Crystal record: Sr2Zr2As3Cl3 (Amm2)

The starting structure is that of BaZrSe3 (P6_3/mmc), with Se replaced by equal parts of As and Cl and Ba replaced by Sr in one ordered arrangement.

VASP relaxed the cell in PBE, with PBE PAW potentials (Cl, As, Sr_sv, Zr_sv), a 450 eV cutoff, Gaussian smearing of 0.1 eV. A copy was also relaxed with the machine-learned potential PET-OMAD-S.

Computing times, on virtual CPUs of a shared server
Method | k-points | One run
PBE (VASP) | 5×6×6 | 5.8 min on 1 CPU
PET-OMAD-S | n/a | under 1 s on 1 CPU
One run is the wall time to compute the 10-atom cell from scratch, at fixed geometry with those k-points, plus any analysis of its bands, orbitals and charges, which differs between methods.

A machine-learned potential finds that this structure, once disturbed, distorts and gains at least 48 meV per atom. The density of states is a broadened average over interpolated bands, and can be 20% or more from the value at the Fermi level itself. The orbitals' densities at the program's own Fermi level add up to more than the PBE density of states. Two such values in three are over 10% too low, and some by half.

data_Sr2Zr2As3Cl3
_symmetry_space_group_name_H-M 'Amm2'
_symmetry_Int_Tables_number 38
_cell_length_a 6.261
_cell_length_b 6.539
_cell_length_c 13.267
_cell_angle_alpha 90
_cell_angle_beta 90
_cell_angle_gamma 90
loop_
_atom_site_label
_atom_site_fract_x
_atom_site_fract_y
_atom_site_fract_z
Cl1 0.5 0.2506 0.4212
Cl2 0 0 0.8485
As1 0.5 0 0.1864
As2 0 0.3036 0.0838
Sr1 0 0 0.2859
Sr2 0.5 0 0.6194
Zr1 0.2488 0 0.0249

Method | Formation energy (eV/atom) | Volume per atom (Å³) | Density of states at E_F (states/eV per atom)
PBE | −1.339 | 27.16 | 0.14
PET-OMAD-S | −1.368 | 25.56 | n/a

It has no band gap in PBE, and the states at the Fermi level are mainly Zr d.

At 0 K, PET-OMAD-S finds it unstable, with imaginary vibration at the zone centre (down to 40i cm⁻¹).